Computed properties of Sc6Se2Te7 (C2/m)

Sc6Se2Te7 was built from Sb6Se2Te7 (C2/m; itself made from Sb2Te3 by substitution) by replacing Sb by Sc.

Method
Structure relaxed by r2SCAN+D3(BJ) in the program VASP. Also run on that structure: the hybrid HSE06 (VASP). Relaxed separately: rev-vdW-DF2 (VASP) and the machine-learned potential PET-OMat-S+D3(BJ).

Computing times, on virtual CPUs of a shared Intel Xeon server
Method | k-points | One run
r2SCAN+D3(BJ) (VASP) | 4×4×3 | 4.9 min on 4 CPUs
rev-vdW-DF2 (VASP) | 4×4×3 | 2.4 min on 6 CPUs
rSCAN (VASP) | 4×4×3 | 7.7 min on 4 CPUs
HSE06 (VASP) | 2×2×2 | 6.3 min on 6 CPUs
PET-OMat-S+D3(BJ) | n/a | under 1 s on 1 CPU
One run is the wall time to compute the 15-atom cell from scratch, at fixed geometry with those k-points, plus any analysis of its bands, orbitals and charges, which differs between methods.

Spin-orbit coupling is left out of the properties listed below, though the crystal holds Te.

Properties
Property | r2SCAN+D3(BJ) | HSE06 | rev-vdW-DF2 | PET-OMat-S+D3(BJ)
Band gap (eV) | 0.97 | 1.37 | 0.56 | n/a
Formation energy (eV/atom) | −1.507 | n/a | −1.300 | −1.287
Volume per atom (Å³) | 28.88 | n/a | 28.59 | 27.68
Bulk modulus (GPa) | n/a | n/a | n/a | 32
Harmonic-mean hole mass (m_e) | 0.32 | n/a | 0.26 | n/a

In r2SCAN+D3(BJ) the gap is indirect; the valence edge is mainly Te p; the conduction edge is mainly Sc d. LDA in the program GPAW has no result, as it didn't converge within the allowed steps.

Stability
At 0 K, PET-OMat-S+D3(BJ) finds no imaginary vibration in a supercell of 60 atoms.

Structure
data_Sc6Se2Te7
_symmetry_space_group_name_H-M 'C2/m'
_symmetry_Int_Tables_number 12
_cell_length_a 7.051
_cell_length_b 12.221
_cell_length_c 10.299
_cell_angle_alpha 90
_cell_angle_beta 102.47
_cell_angle_gamma 90
loop_
_atom_site_label
_atom_site_fract_x
_atom_site_fract_y
_atom_site_fract_z
Se1 0.2344 0 0.6829
Sc1 0.3896 0.3376 0.1928
Sc2 0.4019 0 0.1893
Te1 0.2756 0.1654 0.3433
Te2 0 0.3298 0
Te3 0 0 0

Sc has 1 Se at 2.61 to 2.62 and 5 Te at 2.83 to 3.07 Å.